Trigonal Pb4Mg2Se5Te from first principles

This crystal was built from Pb4Cd2Se5Te (P-3m1; itself made from PbSe by substitution) by replacing Cd by Mg.

How was it computed?
The geometry is from r2SCAN (500 eV cutoff) under symmetry constraints. Values from the hybrid HSE06, PBEsol and r2SCAN+SOC follow a separate relaxation.

Computing times, on virtual CPUs of a shared AMD EPYC server
Method | k-points | One run
r2SCAN | 8×8×2 | 85 s on 1 CPU
PBEsol | 8×8×2 | 43 s on 1 CPU
r2SCAN+SOC | 8×8×2 | 94 s on 8 CPUs
HSE06 | 8×8×2 | 46 s on 8 CPUs
B3LYP | 4×4×1 | 38 s on 2 CPUs
One run is the wall time to compute the 12-atom cell from scratch, at fixed geometry with those k-points, plus any analysis of its bands, orbitals and charges, which differs between methods. Semilocal runs correct the energies, forces and stresses of B3LYP for a coarse k-mesh, and a single run's time leaves them out.

What does the calculation predict?
Property | r2SCAN | HSE06 | PBEsol | r2SCAN+SOC
Band gap (eV) | 0.68 | 0.80 | 0.25 | n/a
Formation energy (eV/atom) | −0.838 | −0.777 | −0.690 | −0.762
Volume per atom (Å³) | 27.44 | 27.31 | 26.61 | 27.35
Bulk modulus (GPa) | 53 | 53 | 55 | n/a
Harmonic-mean electron mass (m_e) | 0.265 | 0.246 | n/a | n/a
Harmonic-mean hole mass (m_e) | 0.17 | 0.16 | n/a | n/a
Shear modulus (GPa) | 29 | 29 | 29 | n/a
Debye temperature from elasticity (K) | 223 | 222 | 223 | n/a

In r2SCAN the valence edge is mainly Se p and Pb s. The hybrid B3LYP in a DFT program disagrees on the band gap, giving 1.43 eV.

What is known of its stability?
At 0 K, PBEsol finds no imaginary vibration at the zone centre.

Where are the atoms?
The crystal is trigonal (P-3m1). Its primitive cell in extended XYZ format, in Å:
12
Lattice="4.247 0 0 -2.1235 3.678 0 0 0 21.0772" pbc="T T T"
Se 2.124 1.226 7.398
Se 0 2.452 3.672
Se 0 0 0
Se 2.124 1.226 17.405
Se 0 2.452 13.679
Mg 0 2.452 8.823
Mg 2.124 1.226 12.254
Te 0 0 10.539
Pb 0 0 5.504
Pb 2.124 1.226 1.835
Pb 0 2.452 19.242
Pb 0 0 15.573

Mg has 3 Se at 2.84 and 3 Te at 2.99 Å; Pb has 6 Se at 3.06 to 3.10 Å.